Relaxed structures: Zr2Ni3

In Zr2Ni3, a fraction x of the Zr atoms was replaced by Hf. Every composition used one cell of 10 atoms with 4 of these sites, and the atoms and the lattice relaxed.

Zr2Ni3 (Cmce), relaxed in N12 (VASP):
{"group": "Cmce", "cell": {"a": 4.901, "b": 8.502, "c": 7.183}, "sites": [["Ni", "4a", 0, 0, 0], ["Ni", "8e", 0.25, 0.0993, 0.75], ["Zr", "8f", 0, 0.1605, 0.4005]]}

HfZr3Ni6 (Cm), relaxed in PBEsol (our DFT code):
{"group": "Cm", "cell": {"a": 8.479, "b": 4.892, "c": 7.141, "beta": 90.14}, "sites": [["Hf", "2a", 0.1583, 0.5, 0.0981], ["Ni", "2a", 0.0022, 0.5, 0.498], ["Ni", "2a", 0.0035, 0, 0.0021], ["Ni", "4b", 0.1008, 0.2516, 0.751], ["Ni", "4b", 0.3981, 0.2496, 0.2487], ["Zr", "2a", 0.1585, 0, 0.4002], ["Zr", "2a", 0.3389, 0, 0.9038], ["Zr", "2a", 0.3409, 0.5, 0.5984]]}

HfZr3Ni6 (Cm), relaxed in N12 (VASP):
{"group": "Cm", "cell": {"a": 8.484, "b": 4.896, "c": 7.156, "beta": 90.33}, "sites": [["Hf", "2a", 0.1585, 0.5, 0.0995], ["Ni", "2a", 0.0035, 0.5, 0.4963], ["Ni", "2a", 0.0067, 0, 0.0037], ["Ni", "4b", 0.0989, 0.2524, 0.7514], ["Ni", "4b", 0.3986, 0.2498, 0.2476], ["Zr", "2a", 0.1594, 0, 0.3992], ["Zr", "2a", 0.337, 0, 0.9035], ["Zr", "2a", 0.3399, 0.5, 0.5997]]}

HfZr3Ni6 (Cm), relaxed in r2SCAN+rVV10 (our DFT code):
{"group": "Cm", "cell": {"a": 8.507, "b": 4.922, "c": 7.138, "beta": 90.16}, "sites": [["Hf", "2a", 0.3415, 0, 0.9015], ["Ni", "2a", 0.4963, 0.5, 0.9978], ["Ni", "2a", 0.4972, 0, 0.5025], ["Ni", "4b", 0.1015, 0.2502, 0.7515], ["Ni", "4b", 0.3998, 0.248, 0.2488], ["Zr", "2a", 0.1596, 0, 0.4017], ["Zr", "2a", 0.1622, 0.5, 0.0955], ["Zr", "2a", 0.3407, 0.5, 0.6002]]}

HfZr3Ni6 (Cm), relaxed in HSE06 (our DFT code):
{"group": "Cm", "cell": {"a": 8.369, "b": 4.945, "c": 7.3, "beta": 90.08}, "sites": [["Hf", "2a", 0.3451, 0, 0.101], ["Ni", "2a", 0.4846, 0.5, 0.0084], ["Ni", "2a", 0.4864, 0, 0.4912], ["Ni", "4b", 0.1053, 0.25, 0.2489], ["Ni", "4b", 0.4006, 0.248, 0.7504], ["Zr", "2a", 0.1623, 0, 0.5976], ["Zr", "2a", 0.166, 0.5, 0.9062], ["Zr", "2a", 0.3439, 0.5, 0.3971]]}

HfZrNi3 (Cmc21), relaxed in PBEsol (our DFT code):
{"group": "Cmc2_1", "cell": {"a": 4.889, "b": 8.463, "c": 7.124}, "sites": [["Hf", "4a", 0, 0.0916, 0.4023], ["Ni", "4a", 0, 0.2511, 0.9998], ["Ni", "8b", 0.2489, 0.1484, 0.7502], ["Zr", "4a", 0, 0.4102, 0.5976]]}

HfZrNi3 (Cmc21), relaxed in N12 (VASP):
{"group": "Cmc2_1", "cell": {"a": 4.89, "b": 8.454, "c": 7.139}, "sites": [["Hf", "4a", 0, 0.0912, 0.4008], ["Ni", "4a", 0, 0.2537, 0.9994], ["Ni", "8b", 0.2481, 0.1494, 0.7509], ["Zr", "4a", 0, 0.4116, 0.5981]]}

HfZrNi3 (Cmc21), relaxed in r2SCAN+rVV10 (our DFT code):
{"group": "Cmc2_1", "cell": {"a": 4.919, "b": 8.484, "c": 7.117}, "sites": [["Hf", "4a", 0, 0.0912, 0.4021], ["Ni", "4a", 0, 0.2509, 0], ["Ni", "8b", 0.2485, 0.1488, 0.7502], ["Zr", "4a", 0, 0.4113, 0.5975]]}

HfZrNi3 (Cmc21), relaxed in HSE06 (our DFT code):
{"group": "Cmc2_1", "cell": {"a": 4.94, "b": 8.34, "c": 7.295}, "sites": [["Hf", "4a", 0, 0.091, 0.4021], ["Ni", "4a", 0, 0.2536, 0.9986], ["Ni", "8b", 0.2486, 0.1482, 0.7503], ["Zr", "4a", 0, 0.412, 0.5986]]}

Hf3ZrNi6 (Cm), relaxed in PBEsol (our DFT code):
{"group": "Cm", "cell": {"a": 8.453, "b": 4.886, "c": 7.102, "beta": 90.08}, "sites": [["Hf", "2a", 0.1605, 0.5, 0.0948], ["Hf", "2a", 0.3412, 0, 0.9026], ["Hf", "2a", 0.3427, 0.5, 0.5995], ["Ni", "2a", 0.4955, 0, 0.503], ["Ni", "2a", 0.4965, 0.5, 0.9974], ["Ni", "4b", 0.1029, 0.2514, 0.7511], ["Ni", "4b", 0.3987, 0.2495, 0.2489], ["Zr", "2a", 0.1602, 0, 0.4026]]}

Hf3ZrNi6 (Cm), relaxed in N12 (VASP):
{"group": "Cm", "cell": {"a": 8.441, "b": 4.891, "c": 7.1, "beta": 90.29}, "sites": [["Hf", "2a", 0.1633, 0.5, 0.0948], ["Hf", "2a", 0.3419, 0, 0.9013], ["Hf", "2a", 0.3433, 0.5, 0.6013], ["Ni", "2a", 0.4894, 0, 0.5072], ["Ni", "2a", 0.4901, 0.5, 0.9931], ["Ni", "4b", 0.1041, 0.2518, 0.7519], ["Ni", "4b", 0.4008, 0.2491, 0.2482], ["Zr", "2a", 0.1621, 0, 0.4021]]}

Hf3ZrNi6 (Cm), relaxed in r2SCAN+rVV10 (our DFT code):
{"group": "Cm", "cell": {"a": 8.47, "b": 4.914, "c": 7.092, "beta": 90.09}, "sites": [["Hf", "2a", 0.1614, 0.5, 0.0941], ["Hf", "2a", 0.3408, 0, 0.9023], ["Hf", "2a", 0.3424, 0.5, 0.6003], ["Ni", "2a", 0.4946, 0, 0.5036], ["Ni", "2a", 0.4958, 0.5, 0.997], ["Ni", "4b", 0.1028, 0.2515, 0.7512], ["Ni", "4b", 0.3991, 0.2495, 0.2488], ["Zr", "2a", 0.1611, 0, 0.4028]]}

Hf3ZrNi6 (Cm), relaxed in HSE06 (our DFT code):
{"group": "Cm", "cell": {"a": 8.358, "b": 4.953, "c": 7.256, "beta": 90.15}, "sites": [["Hf", "2a", 0.1673, 0.5, 0.0902], ["Hf", "2a", 0.3453, 0, 0.8987], ["Hf", "2a", 0.3458, 0.5, 0.6024], ["Ni", "2a", 0.4783, 0, 0.5131], ["Ni", "2a", 0.4822, 0.5, 0.9899], ["Ni", "4b", 0.1066, 0.2509, 0.7512], ["Ni", "4b", 0.4012, 0.2491, 0.2494], ["Zr", "2a", 0.1653, 0, 0.4045]]}

Hf2Ni3 (Cmce), relaxed in PBEsol (our DFT code):
{"group": "Cmce", "cell": {"a": 4.884, "b": 8.435, "c": 7.084}, "sites": [["Hf", "8f", 0, 0.1593, 0.5968], ["Ni", "4a", 0, 0, 0], ["Ni", "8e", 0.25, 0.1023, 0.25]]}

Hf2Ni3 (Cmce), relaxed in N12 (VASP):
{"group": "Cmce", "cell": {"a": 4.887, "b": 8.4, "c": 7.087}, "sites": [["Hf", "8f", 0, 0.1601, 0.5976], ["Ni", "4a", 0, 0, 0], ["Ni", "8e", 0.25, 0.102, 0.25]]}

Hf2Ni3 (Cmce), relaxed in r2SCAN+rVV10 (our DFT code):
{"group": "Cmce", "cell": {"a": 4.911, "b": 8.448, "c": 7.068}, "sites": [["Hf", "8f", 0, 0.1599, 0.5969], ["Ni", "4a", 0, 0, 0], ["Ni", "8e", 0.25, 0.1022, 0.25]]}

Hf2Ni3 (Cmce), relaxed in HSE06 (our DFT code):
{"group": "Cmce", "cell": {"a": 4.948, "b": 8.3, "c": 7.266}, "sites": [["Hf", "8f", 0, 0.1612, 0.5967], ["Ni", "4a", 0, 0, 0], ["Ni", "8e", 0.25, 0.102, 0.25]]}
